Relaxed structures: CaPdSeO6

Films of CaPdSeO6 with (11-20) faces were cut to different thicknesses. Each has the bulk's composition, and bare surfaces. Indices refer to the conventional cell of the ordered crystal (P312). The in-plane lattice was held at the bulk's, and all atoms relaxed.

The (11-20) surface of CaPdSeO6 (P312), 5.0 Å film, relaxed in HSE06:
18
Lattice="5.0491 0 0 0 8.6045 0 0 0 17.5205" pbc="T T F"
O 4.08 6.361 6.556
O 3.56 2.827 6.803
O 4.184 0.115 7.454
Pd 2.726 1.415 7.553
Se 3.279 7.205 7.697
O 1.836 8.094 7.679
Ca 4.644 4.417 7.84
O 2.315 5.62 8.065
O 1.181 2.666 8.22
O 3.868 6.968 9.3
O 2.734 1.318 9.455
Ca 0.405 0.115 9.681
Se 1.77 2.903 9.823
O 3.213 3.791 9.842
Pd 2.323 5.717 9.968
O 0.865 4.418 10.066
O 1.489 7.13 10.717
O 0.969 2.059 10.965

The (11-20) surface of CaPdSeO6 (P312), 5.0 Å film, relaxed in PBEsol:
18
Lattice="5.0063 0 0 0 8.6534 0 0 0 17.5205" pbc="T T F"
O 4.184 6.424 6.548
O 3.499 2.837 6.772
O 4.219 0.144 7.484
Pd 2.714 1.415 7.591
Se 3.323 7.243 7.697
O 1.847 8.17 7.704
Ca 4.566 4.421 7.804
O 2.372 5.626 7.992
O 1.126 2.659 8.18
O 3.88 6.986 9.34
O 2.634 1.299 9.528
Ca 0.441 0.095 9.716
Se 1.683 2.916 9.824
O 3.159 3.843 9.817
Pd 2.292 5.742 9.929
O 0.788 4.471 10.036
O 1.508 7.163 10.749
O 0.822 2.097 10.973

The (11-20) surface of CaPdSeO6 (P312), 5.0 Å film, relaxed in r2SCAN:
18
Lattice="5.0255 0 0 0 8.6573 0 0 0 17.5205" pbc="T T F"
O 4.101 6.411 6.519
O 3.522 2.867 6.807
O 4.197 0.125 7.439
Pd 2.714 1.421 7.565
Se 3.291 7.243 7.675
O 1.832 8.146 7.686
Ca 4.621 4.457 7.847
O 2.325 5.632 8.024
O 1.123 2.657 8.239
O 3.903 6.985 9.282
O 2.7 1.304 9.496
Ca 0.405 0.128 9.674
Se 1.735 2.915 9.845
O 3.193 3.817 9.834
Pd 2.311 5.749 9.956
O 0.829 4.453 10.081
O 1.504 7.195 10.713
O 0.925 2.082 11.001

The (11-20) surface of CaPdSeO6 (P312), 7.5 Å film, relaxed in HSE06:
27
Lattice="5.0491 0 0 0 8.6045 0 0 0 20.0186" pbc="T T F"
O 3.422 6.099 6.527
O 3.718 2.761 6.695
O 3.751 8.504 6.942
Pd 2.745 1.433 7.538
Ca 4.949 4.364 7.522
Se 2.796 7.17 7.598
O 1.584 8.353 7.972
O 1.641 5.895 8.259
O 1.597 2.79 8.507
O 3.667 7.032 9.098
O 3.571 1.625 9.257
O 3.603 4.201 9.422
Ca 0 0.011 10.009
Se 2.525 2.9 10.009
Pd 2.525 5.703 10.009
O 1.446 4.201 10.597
O 1.478 1.625 10.762
O 1.382 7.032 10.921
O 3.452 2.79 11.512
O 3.408 5.895 11.76
O 3.465 8.353 12.046
Se 2.253 7.17 12.42
Pd 2.304 1.433 12.481
Ca 0.1 4.364 12.497
O 1.298 8.504 13.076
O 1.331 2.761 13.323
O 1.628 6.099 13.492

The (11-20) surface of CaPdSeO6 (P312), 7.5 Å film, relaxed in PBEsol:
27
Lattice="5.0063 0 0 0 8.6534 0 0 0 20.0186" pbc="T T F"
O 3.469 6.097 6.534
O 3.626 2.809 6.677
O 3.685 8.554 6.843
Pd 2.692 1.424 7.517
Ca 4.895 4.362 7.517
Se 2.78 7.198 7.572
O 1.567 8.446 8.03
O 1.602 5.926 8.246
O 1.543 2.792 8.493
O 3.669 7.077 9.095
O 3.562 1.633 9.243
O 3.596 4.239 9.42
Ca 0 0.022 10.009
Se 2.503 2.914 10.009
Pd 2.503 5.75 10.009
O 1.41 4.239 10.599
O 1.445 1.633 10.775
O 1.337 7.077 10.924
O 3.463 2.792 11.525
O 3.404 5.926 11.773
O 3.439 8.446 11.989
Se 2.226 7.198 12.447
Pd 2.314 1.424 12.501
Ca 0.111 4.362 12.502
O 1.321 8.554 13.176
O 1.38 2.809 13.341
O 1.537 6.097 13.485

The (11-20) surface of CaPdSeO6 (P312), 7.5 Å film, relaxed in r2SCAN:
27
Lattice="5.0255 0 0 0 8.6573 0 0 0 20.0186" pbc="T T F"
O 3.441 6.118 6.529
O 3.662 2.801 6.667
O 3.714 8.552 6.879
Pd 2.709 1.436 7.515
Ca 4.928 4.379 7.508
Se 2.785 7.208 7.581
O 1.571 8.422 8.01
O 1.611 5.931 8.245
O 1.554 2.805 8.506
O 3.672 7.079 9.086
O 3.563 1.634 9.248
O 3.599 4.227 9.409
Ca 0 0.02 10.009
Se 2.513 2.915 10.009
Pd 2.513 5.743 10.009
O 1.427 4.227 10.609
O 1.462 1.634 10.77
O 1.354 7.079 10.933
O 3.471 2.805 11.513
O 3.415 5.931 11.774
O 3.455 8.422 12.008
Se 2.241 7.208 12.438
Pd 2.317 1.436 12.504
Ca 0.097 4.379 12.511
O 1.311 8.552 13.139
O 1.363 2.801 13.351
O 1.584 6.118 13.49

The (11-20) surface of CaPdSeO6 (P312), 10.0 Å film, relaxed in HSE06:
36
Lattice="5.0491 0 0 0 8.6045 0 0 0 22.5167" pbc="T T F"
O 3.324 6.065 6.576
O 3.747 2.744 6.667
O 3.748 8.476 6.967
Pd 2.747 1.436 7.507
Ca 4.939 4.351 7.545
Se 2.768 7.17 7.646
O 1.564 8.369 7.955
O 1.585 5.942 8.38
O 1.587 2.813 8.463
O 3.654 7.047 9.131
O 3.572 1.632 9.219
O 3.57 4.203 9.408
Ca 0.124 8.591 9.926
Se 2.493 2.893 9.971
Pd 2.537 5.72 10.082
O 1.503 1.63 10.746
O 1.471 4.188 10.669
O 1.529 7.076 11.063
O 3.521 2.774 11.453
O 3.546 5.932 11.77
O 3.578 8.49 11.848
Pd 2.512 1.418 12.435
Se 2.556 7.195 12.546
Ca 4.925 4.289 12.591
O 1.479 8.505 13.109
O 1.477 5.935 13.297
O 1.396 2.744 13.386
O 3.464 1.64 14.136
O 3.462 7.116 14.054
O 3.486 4.067 14.562
Se 2.281 2.867 14.871
Ca 0.11 0.048 14.972
Pd 2.302 5.738 15.01
O 1.301 4.174 15.549
O 1.302 7.047 15.849
O 1.725 1.763 15.941

The (11-20) surface of CaPdSeO6 (P312), 10.0 Å film, relaxed in PBEsol:
36
Lattice="5.0063 0 0 0 8.6534 0 0 0 22.5167" pbc="T T F"
O 3.388 6.07 6.557
O 3.647 2.792 6.652
O 3.682 8.532 6.856
Pd 2.694 1.426 7.492
Ca 4.88 4.357 7.522
Se 2.754 7.196 7.6
O 1.552 8.461 8.01
O 1.551 5.966 8.329
O 1.518 2.804 8.457
O 3.663 7.086 9.107
O 3.534 1.616 9.231
O 3.559 4.226 9.391
Ca 0.117 8.648 9.948
Se 2.455 2.908 9.972
Pd 2.52 5.762 10.054
O 1.428 4.237 10.663
O 1.444 1.65 10.793
O 1.502 7.122 11.043
O 3.504 2.796 11.474
O 3.562 5.976 11.724
O 3.578 8.564 11.854
Pd 2.486 1.435 12.463
Se 2.551 7.234 12.544
Ca 4.889 4.322 12.568
O 1.448 8.552 13.126
O 1.472 5.943 13.286
O 1.343 2.76 13.41
O 3.488 7.131 14.06
O 3.455 1.64 14.188
O 3.454 4.134 14.506
Se 2.252 2.869 14.916
Ca 0.126 0.031 14.995
Pd 2.313 5.753 15.025
O 1.325 4.206 15.661
O 1.36 7.119 15.865
O 1.619 1.743 15.959

The (11-20) surface of CaPdSeO6 (P312), 10.0 Å film, relaxed in r2SCAN:
36
Lattice="5.0255 0 0 0 8.6573 0 0 0 22.5167" pbc="T T F"
O 3.694 2.784 6.64
O 3.346 6.087 6.559
O 3.717 8.526 6.898
Pd 2.716 1.438 7.482
Ca 4.914 4.377 7.521
Se 2.756 7.207 7.614
O 1.553 8.439 7.98
O 1.553 5.977 8.344
O 1.534 2.822 8.461
O 3.659 7.088 9.104
O 3.543 1.625 9.226
O 3.559 4.219 9.387
Ca 0.115 8.649 9.934
Se 2.465 2.908 9.967
Pd 2.524 5.758 10.065
O 1.44 4.221 10.672
O 1.462 1.649 10.769
O 1.512 7.127 11.058
O 3.514 2.798 11.459
O 3.564 5.978 11.748
O 3.585 8.55 11.845
Pd 2.502 1.429 12.451
Se 2.56 7.237 12.549
Ca 4.91 4.32 12.583
O 1.466 8.548 13.129
O 1.483 5.953 13.291
O 1.366 2.759 13.413
O 3.491 7.151 14.055
O 3.472 1.648 14.172
O 3.473 4.11 14.537
Se 2.27 2.878 14.903
Ca 0.112 0.049 14.995
Pd 2.31 5.767 15.035
O 1.309 4.197 15.619
O 1.331 7.113 15.877
O 1.679 1.758 15.958
